Computed properties of NbSiP (P4/nmm)

This crystal was derived from NbSiAs (P4/nmm) by replacing As by P.

Method
The geometry is from PBEsol (VASP, 450 eV cutoff) under symmetry constraints. Values from the machine-learned potential PET-OMat-S and r2SCAN (VASP) follow a separate relaxation.

Computing times, on virtual CPUs of a shared Intel Xeon server
Method | k-points | One run
PBEsol (VASP) | 11×11×5 | 44 s on 1 CPU
r2SCAN (VASP) | 11×11×5 | 2.3 min on 1 CPU
PET-OMat-S | n/a | under 1 s on 1 CPU
One run is the wall time to compute the 6-atom cell from scratch, at fixed geometry with those k-points, plus any analysis of its bands, orbitals and charges, which differs between methods.

PBEsol: This metal's shear constants change too much with the k-mesh or smearing to give. The formation energy's elemental references include orthorhombic P. The density of states is a broadened average over interpolated bands, and can be 20% or more from the value at the Fermi level itself.

Properties
Property | PBEsol | PET-OMat-S | r2SCAN
Formation energy (eV/atom) | −0.781 | −0.679 | n/a
Volume per atom (Å³) | 14.83 | 15.34 | 15.16
Bulk modulus (GPa) | 183 | 173 | 175
Density of states at E_F (states/eV per atom) | 0.22 | n/a | 0.22
Highest phonon at Γ (cm⁻¹) | 474 | 440 | 457

It has no band gap in PBEsol, and the states at the Fermi level are mainly Nb d.

Stability
At 0 K, PBEsol finds no imaginary vibration at the zone centre.

Structure
The crystal is tetragonal (P4/nmm). Its primitive cell in fractional coordinates:
a, b, c = 3.397, 3.397, 7.712 Å; α, β, γ = 90°, 90°, 90°
Si 0.5 0.5 0
Si 0 0 0
P 0.5 0 0.6066
P 0 0.5 0.3934
Nb 0 0.5 0.7359
Nb 0.5 0 0.2641